Relaxed structures: Ba2TiSnO6

Biaxial strain was applied to Ba2TiSnO6 in the (001) plane. Positive strain is tensile. The atoms and the rest of the lattice relaxed, so that the only stress is the imposed one.

Ba2TiSnO6 (P4/mmm), unstable to distortion according to a learned potential, relaxed in AM05 (VASP):
{"group": "P4/mmm", "cell": {"a": 4.061, "c": 8.085}, "sites": [["Ba", "2g", 0, 0, 0.2581], ["O", "2e", 0, 0.5, 0.5], ["O", "2f", 0, 0.5, 0], ["O", "2h", 0.5, 0.5, 0.2597], ["Sn", "1c", 0.5, 0.5, 0], ["Ti", "1d", 0.5, 0.5, 0.5]]}

Ba2TiSnO6 (P4/mmm), unstable to distortion according to a learned potential, relaxed in BLYP (SIESTA):
{"group": "P4/mmm", "cell": {"a": 4.183, "c": 8.309}, "sites": [["Ba", "2g", 0, 0, 0.2584], ["O", "2e", 0, 0.5, 0.5], ["O", "2f", 0, 0.5, 0], ["O", "2h", 0.5, 0.5, 0.2619], ["Sn", "1c", 0.5, 0.5, 0], ["Ti", "1d", 0.5, 0.5, 0.5]]}

Ba2TiSnO6 (P4/mmm), -1% biaxial strain in the (001) plane, relaxed in r2SCAN (VASP):
{"group": "P4/mmm", "cell": {"a": 4.033, "c": 8.17}, "sites": [["Ba", "2g", 0, 0, 0.2572], ["O", "2e", 0, 0.5, 0.5], ["O", "2f", 0, 0.5, 0], ["O", "2h", 0.5, 0.5, 0.259], ["Sn", "1c", 0.5, 0.5, 0], ["Ti", "1d", 0.5, 0.5, 0.5]]}

Ba2TiSnO6 (P4/mmm), -1% biaxial strain in the (001) plane, relaxed in PBEsol (ABINIT):
{"group": "P4/mmm", "cell": {"a": 4.021, "c": 8.135}, "sites": [["Ba", "2g", 0, 0, 0.258], ["O", "2e", 0, 0.5, 0.5], ["O", "2f", 0, 0.5, 0], ["O", "2h", 0.5, 0.5, 0.2601], ["Sn", "1c", 0.5, 0.5, 0], ["Ti", "1d", 0.5, 0.5, 0.5]]}

Ba2TiSnO6 (P4/mmm), -1% biaxial strain in the (001) plane, relaxed in AM05 (VASP):
{"group": "P4/mmm", "cell": {"a": 4.02, "c": 8.139}, "sites": [["Ba", "2g", 0, 0, 0.2581], ["O", "2e", 0, 0.5, 0.5], ["O", "2f", 0, 0.5, 0], ["O", "2h", 0.5, 0.5, 0.2597], ["Sn", "1c", 0.5, 0.5, 0], ["Ti", "1d", 0.5, 0.5, 0.5]]}

Ba2TiSnO6 (P4/mmm), -1% biaxial strain in the (001) plane, relaxed in BLYP (SIESTA):
{"group": "P4/mmm", "cell": {"a": 4.141, "c": 8.364}, "sites": [["Ba", "2g", 0, 0, 0.2584], ["O", "2e", 0, 0.5, 0.5], ["O", "2f", 0, 0.5, 0], ["O", "2h", 0.5, 0.5, 0.2619], ["Sn", "1c", 0.5, 0.5, 0], ["Ti", "1d", 0.5, 0.5, 0.5]]}

Ba2TiSnO6 (P4/mmm), +1% biaxial strain in the (001) plane, relaxed in PBEsol (ABINIT):
{"group": "P4/mmm", "cell": {"a": 4.102, "c": 8.03}, "sites": [["Ba", "2g", 0, 0, 0.2581], ["O", "2e", 0, 0.5, 0.5], ["O", "2f", 0, 0.5, 0], ["O", "2h", 0.5, 0.5, 0.26], ["Sn", "1c", 0.5, 0.5, 0], ["Ti", "1d", 0.5, 0.5, 0.5]]}

Ba2TiSnO6 (P4/mmm), +1% biaxial strain in the (001) plane, relaxed in AM05 (VASP):
{"group": "P4/mmm", "cell": {"a": 4.102, "c": 8.034}, "sites": [["Ba", "2g", 0, 0, 0.2582], ["O", "2e", 0, 0.5, 0.5], ["O", "2f", 0, 0.5, 0], ["O", "2h", 0.5, 0.5, 0.2596], ["Sn", "1c", 0.5, 0.5, 0], ["Ti", "1d", 0.5, 0.5, 0.5]]}

Ba2TiSnO6 (P4/mmm), +1% biaxial strain in the (001) plane, relaxed in BLYP (SIESTA):
{"group": "P4/mmm", "cell": {"a": 4.225, "c": 8.257}, "sites": [["Ba", "2g", 0, 0, 0.2584], ["O", "2e", 0, 0.5, 0.5], ["O", "2f", 0, 0.5, 0], ["O", "2h", 0.5, 0.5, 0.2619], ["Sn", "1c", 0.5, 0.5, 0], ["Ti", "1d", 0.5, 0.5, 0.5]]}

Ba2TiSnO6 (P4/mmm), +2% biaxial strain in the (001) plane, relaxed in AM05 (VASP):
{"group": "P4/mmm", "cell": {"a": 4.142, "c": 7.987}, "sites": [["Ba", "2g", 0, 0, 0.2582], ["O", "2e", 0, 0.5, 0.5], ["O", "2f", 0, 0.5, 0], ["O", "2h", 0.5, 0.5, 0.2595], ["Sn", "1c", 0.5, 0.5, 0], ["Ti", "1d", 0.5, 0.5, 0.5]]}

Ba2TiSnO6 (P4/mmm), +2% biaxial strain in the (001) plane, relaxed in BLYP (SIESTA):
{"group": "P4/mmm", "cell": {"a": 4.267, "c": 8.21}, "sites": [["Ba", "2g", 0, 0, 0.2585], ["O", "2e", 0, 0.5, 0.5], ["O", "2f", 0, 0.5, 0], ["O", "2h", 0.5, 0.5, 0.2619], ["Sn", "1c", 0.5, 0.5, 0], ["Ti", "1d", 0.5, 0.5, 0.5]]}

Ba2TiSnO6 (P4/mmm), +2% biaxial strain in the (001) plane, other dimensions held, relaxed in r2SCAN (VASP):
{"group": "P4/mmm", "cell": {"a": 4.156, "c": 8.114}, "sites": [["Ba", "2g", 0, 0, 0.2576], ["O", "2e", 0, 0.5, 0.5], ["O", "2f", 0, 0.5, 0], ["O", "2h", 0.5, 0.5, 0.2591], ["Sn", "1c", 0.5, 0.5, 0], ["Ti", "1d", 0.5, 0.5, 0.5]]}

Ba2TiSnO6 (P4/mmm), +2% biaxial strain in the (001) plane, other dimensions held, relaxed in PBEsol (ABINIT):
{"group": "P4/mmm", "cell": {"a": 4.143, "c": 8.081}, "sites": [["Ba", "2g", 0, 0, 0.2585], ["O", "2e", 0, 0.5, 0.5], ["O", "2f", 0, 0.5, 0], ["O", "2h", 0.5, 0.5, 0.2603], ["Sn", "1c", 0.5, 0.5, 0], ["Ti", "1d", 0.5, 0.5, 0.5]]}

Ba2TiSnO6 (P4/mmm), +2% biaxial strain in the (001) plane, other dimensions held, relaxed in AM05 (VASP):
{"group": "P4/mmm", "cell": {"a": 4.142, "c": 8.085}, "sites": [["Ba", "2g", 0, 0, 0.2586], ["O", "2e", 0, 0.5, 0.5], ["O", "2f", 0, 0.5, 0], ["O", "2h", 0.5, 0.5, 0.2599], ["Sn", "1c", 0.5, 0.5, 0], ["Ti", "1d", 0.5, 0.5, 0.5]]}

Ba2TiSnO6 (P4/mmm), +2% biaxial strain in the (001) plane, other dimensions held, relaxed in BLYP (SIESTA):
{"group": "P4/mmm", "cell": {"a": 4.267, "c": 8.309}, "sites": [["Ba", "2g", 0, 0, 0.259], ["O", "2e", 0, 0.5, 0.5], ["O", "2f", 0, 0.5, 0], ["O", "2h", 0.5, 0.5, 0.2625], ["Sn", "1c", 0.5, 0.5, 0], ["Ti", "1d", 0.5, 0.5, 0.5]]}
